Relaxed structures: Ga2AlPAs2

In Ga2AlPAs2, one As atom in 10 was replaced by Se or Sb. All runs used one cell of 30 atoms, in which the atoms and the lattice relaxed.

Ga2AlPAs2 (Cm), relaxed in r2SCAN (VASP):
{"group": "Cm", "cell": {"a": 6.854, "b": 11.879, "c": 3.959, "beta": 125.28}, "sites": [["Al", "2a", 0.0117, 0, 0.0115], ["As", "4b", 0.2506, 0.3342, 0.7506], ["Ga", "4b", 0.4942, 0.1625, 0.9943], ["P", "2a", 0.2488, 0, 0.7487]]}

Ga2AlPAs2 (started in Cm), relaxed in PBEsol (VASP) (doubtful: it relaxed to a cell whose proportions differ from the given one's by over 8%):
{"group": "Imm2", "cell": {"a": 3.956, "b": 11.868, "c": 5.592}, "sites": [["Al", "2a", 0, 0, 0.0122], ["As", "4d", 0, 0.1661, 0.7501], ["Ga", "4d", 0, 0.3376, 0.994], ["P", "2b", 0, 0.5, 0.7498]]}

Se substituting for As in Ga2AlPAs2 (Cm), 1 in 10, relaxed in r2SCAN (VASP):
30
Lattice="-5.9383 5.9583 -2.8097 5.939 5.9547 2.8008 7.9152 0.0046 -5.6042" pbc="T T T"
Ga 7.927 4.03 -5.566
Ga 3.96 4.114 -5.647
Ga 3.958 7.904 -5.569
Ga 7.92 7.89 -5.587
Se 3.954 1.972 -4.211
As 7.925 1.977 -4.223
P -0.01 5.949 -4.198
P 3.958 5.964 -4.197
P 7.926 5.969 -4.197
As 7.904 9.932 -4.225
As 3.956 9.95 -4.211
Al 9.899 5.917 -2.891
Al -1.986 5.96 -2.868
Al 1.975 5.96 -2.882
Al 5.944 5.953 -2.884
Ga 1.974 9.971 -2.782
Ga 5.935 9.982 -2.776
Ga 1.88 1.928 -2.705
Ga 6.03 1.939 -2.702
As -1.958 3.976 -1.419
As 1.989 3.991 -1.411
As 5.921 3.997 -1.404
As -1.983 7.928 -1.409
As 1.981 7.928 -1.422
As 5.93 7.928 -1.43
P 1.981 11.898 -1.399
Ga 3.954 7.885 0.023
Ga 3.951 4.013 0.054
P 3.961 5.962 1.411
Al 5.94 5.95 2.734

Se substituting for As in Ga2AlPAs2 (Cm), 1 in 10, relaxed in PBEsol (VASP) (doubtful: it relaxed to a cell whose proportions differ from the given one's by over 8%):
30
Lattice="-5.9326 5.9488 -2.8065 5.9332 5.9456 2.7985 7.9111 0.0041 -5.6061" pbc="T T T"
Ga 7.926 4.028 -5.564
Ga 3.96 4.107 -5.644
Ga 3.954 7.888 -5.571
Ga 7.917 7.877 -5.59
Se 3.952 1.978 -4.206
As 7.918 1.978 -4.224
P -0.012 5.936 -4.201
P 3.956 5.956 -4.201
P 7.922 5.963 -4.203
As 3.953 9.927 -4.208
As 7.899 9.912 -4.224
Al -1.985 5.949 -2.866
Al 5.941 5.942 -2.889
Al 9.895 5.91 -2.893
Al 1.973 5.953 -2.885
Ga 1.972 9.953 -2.784
Ga 5.932 9.964 -2.776
Ga 1.884 1.924 -2.705
Ga 6.022 1.931 -2.706
As -1.953 3.965 -1.412
As 1.987 3.984 -1.409
As 5.914 3.986 -1.404
As -1.983 7.92 -1.405
As 1.982 7.92 -1.418
As 5.925 7.918 -1.429
P 1.982 11.875 -1.405
Ga 3.954 7.873 0.025
Ga 3.946 4.011 0.053
P 3.959 5.954 1.405
Al 5.938 5.94 2.728

Sb substituting for As in Ga2AlPAs2 (Cm), 1 in 10, relaxed in r2SCAN (VASP):
30
Lattice="-5.9709 5.9729 -2.8121 5.9709 5.9739 2.8141 7.9614 -0.0009 -5.6266" pbc="T T T"
Ga 3.98 4.137 -5.667
Ga 7.934 4.034 -5.597
Ga 4.003 7.925 -5.587
Ga 7.967 7.915 -5.593
Sb 3.982 1.985 -4.223
As 8 1.982 -4.227
P -3.994 5.964 -4.173
P 0.029 5.961 -4.194
P 3.984 6 -4.214
P 7.936 5.962 -4.23
As 3.983 9.95 -4.211
As 7.938 9.974 -4.236
Al 9.95 5.863 -2.963
Al -1.974 5.988 -2.886
Al 2.002 5.957 -2.865
Al 5.969 5.974 -2.875
Ga 1.994 10.022 -2.764
Ga 5.975 10.003 -2.769
Ga 1.887 1.939 -2.703
Ga 6.086 1.941 -2.716
As -1.985 4.002 -1.447
As 1.978 3.998 -1.375
As 5.999 4.003 -1.397
As -1.975 7.952 -1.403
As 1.975 7.954 -1.419
As 5.933 7.951 -1.401
Ga 4 4.01 0.023
Ga 3.945 7.913 0.021
P 3.987 5.957 1.376
Al 5.946 5.97 2.752

Sb substituting for As in Ga2AlPAs2 (Cm), 1 in 10, relaxed in PBEsol (VASP) (doubtful: it relaxed to a cell whose proportions differ from the given one's by over 8%):
30
Lattice="-5.9659 5.9663 -2.8095 5.9659 5.9669 2.811 7.9547 -0.0007 -5.6207" pbc="T T T"
Ga 3.977 4.134 -5.66
Ga 7.926 4.031 -5.589
Ga 3.999 7.915 -5.581
Ga 7.96 7.905 -5.586
Sb 3.979 1.986 -4.216
As 7.994 1.983 -4.221
P -3.991 5.958 -4.17
P 0.028 5.952 -4.194
P 3.981 5.994 -4.214
P 7.929 5.957 -4.23
As 3.98 9.937 -4.204
As 7.931 9.958 -4.229
Al 9.942 5.857 -2.963
Al 2.001 5.949 -2.864
Al -1.971 5.983 -2.884
Al 5.964 5.967 -2.873
Ga 1.995 10.016 -2.759
Ga 5.969 9.993 -2.765
Ga 1.884 1.935 -2.699
Ga 6.082 1.934 -2.712
As -1.984 3.994 -1.444
As 1.976 3.99 -1.37
As 5.995 3.994 -1.395
As -1.973 7.948 -1.399
As 1.971 7.949 -1.419
As 5.927 7.946 -1.397
Ga 3.997 4.007 0.02
Ga 3.939 7.902 0.02
P 3.984 5.951 1.367
Al 5.939 5.963 2.746
